WTlCl6 (F-43m)

The starting structure is a calculated one, made by putting other elements into a structure from the Materials Project or the Crystallography Open Database and relaxing it with the learned potential PET-OMat.

The geometry is from r2SCAN (our DFT code, 500 eV cutoff) under symmetry constraints. Single-point runs followed with the hybrid HSE06 (our DFT code). Values from PBEsol (our DFT code) follow a separate relaxation.

Computing times, on virtual CPUs of a shared AMD EPYC server
Method | k-points | One run
r2SCAN (our DFT code) | 7×7×7 | 45 s on 1 CPU
r2SCAN (VASP) | 7×7×7 | not given
PBEsol (our DFT code) | 7×7×7 | 24 s on 1 CPU
revTPSS (VASP) | 7×7×7 | not given
HSE06 (our DFT code) | 6×6×6 | 49 s on 6 CPUs
One run is the wall time to compute the 8-atom cell from scratch, at fixed geometry with those k-points, plus any analysis of its bands, orbitals and charges, which differs between methods.

HSE06 tends to make a metal's bands too wide and its moments too large, so a GGA is often nearer to measurement. The density of states is a broadened average over interpolated bands, and can be 20% or more from the value at the Fermi level itself.

Property | Method and value
Formation energy (eV/atom) | r2SCAN gives −1.092, PBEsol gives −0.953
Volume per atom (Å³) | r2SCAN gives 29.40, PBEsol gives 28.09
Bulk modulus (GPa) | PBEsol gives 13
Density of states at E_F (states/eV per atom) | r2SCAN gives 1.11, HSE06 gives 1.00, PBEsol gives 0.98
Shear modulus (GPa) | PBEsol gives 5
Debye temperature from elasticity (K) | PBEsol gives 113

It has no band gap in r2SCAN, and the states at the Fermi level are mainly W d and Cl p. It has none in HSE06 either. LDA in the program GPAW disagrees on the volume per atom, giving 25.40 Å³.

At 0 K, PBEsol finds a vibration that is very soft or unstable.

The crystal is cubic (F-43m). Its primitive cell in POSCAR format:
WTlCl6
1.0
3.4642 2.0001 5.657
-3.4642 2.0001 5.657
0 -4.0001 5.657
Cl W Tl
6 1 1
Direct
0.4735 0.9984 0.4735
0.4735 0.4735 0.9984
0.9984 0.4735 0.4735
0.9984 0.4735 0.9984
0.9984 0.9984 0.4735
0.4735 0.9984 0.9984
0.236 0.236 0.236
0.986 0.986 0.986